Relaxed structures: MgAcGeBr

In MgAcGeBr, a fraction x of the Br atoms was replaced by I. Every composition used one cell of 16 atoms with 4 of these sites, and the atoms and the lattice relaxed.

MgAcGeBr (C2/m), relaxed in rev-vdW-DF2 (VASP):
{"group": "C2/m", "cell": {"a": 7.89, "b": 4.557, "c": 13.852, "beta": 100.93}, "sites": [["Ac", "4i", 0.0865, 0, 0.2604], ["Br", "4i", 0.2017, 0, 0.6043], ["Ge", "4i", 0.1216, 0.5, 0.8641], ["Mg", "4i", 0.1894, 0.5, 0.0685]]}

MgAcGeI (C2/m), relaxed in rev-vdW-DF2 (VASP):
{"group": "C2/m", "cell": {"a": 7.927, "b": 4.579, "c": 14.944, "beta": 100.18}, "sites": [["Ac", "4i", 0.0797, 0, 0.2395], ["Ge", "4i", 0.1248, 0.5, 0.8744], ["I", "4i", 0.2044, 0, 0.613], ["Mg", "4i", 0.1878, 0.5, 0.0635]]}
